Relaxed structures: Bi

A uniaxial stress strained pure Bi along [1-100]. Positive strain is tensile. The atoms and the rest of the lattice relaxed, so that the only stress is the imposed one.

Bi (R-3m), -3% uniaxial strain along [1-100], relaxed in PBEsol (GPAW):
{"group": "C2/m", "cell": {"a": 7.599, "b": 4.566, "c": 4.632, "beta": 122.01}, "sites": [["Bi", "4i", 0.237, 0, 0.7101]]}

Bi (R-3m), -1.5% uniaxial strain along [1-100], relaxed in PBEsol (GPAW):
{"group": "C2/m", "cell": {"a": 7.716, "b": 4.543, "c": 4.652, "beta": 122.98}, "sites": [["Bi", "4i", 0.2367, 0, 0.7103]]}

Bi (R-3m), +1.5% uniaxial strain along [1-100], relaxed in PBEsol (GPAW):
{"group": "C2/m", "cell": {"a": 7.951, "b": 4.502, "c": 4.71, "beta": 125.1}, "sites": [["Bi", "4i", 0.2382, 0, 0.7103]]}

Bi (R-3m), +3% uniaxial strain along [1-100], relaxed in PBEsol (GPAW) (doubtful: the cells may differ in a second way, such as a distortion that only some of them made, so their differences needn't come from the stated change):
{"group": "C2/m", "cell": {"a": 7.869, "b": 4.528, "c": 4.675, "beta": 124.91}, "sites": [["Bi", "4i", 0.2401, 0.5, 0.212]]}

Bi (R-3m), +3% uniaxial strain along [1-100], other dimensions held, relaxed in PBEsol (GPAW):
{"group": "C2/m", "cell": {"a": 8.069, "b": 4.523, "c": 4.718, "beta": 124.75}, "sites": [["Bi", "4i", 0.233, 0, 0.7072]]}
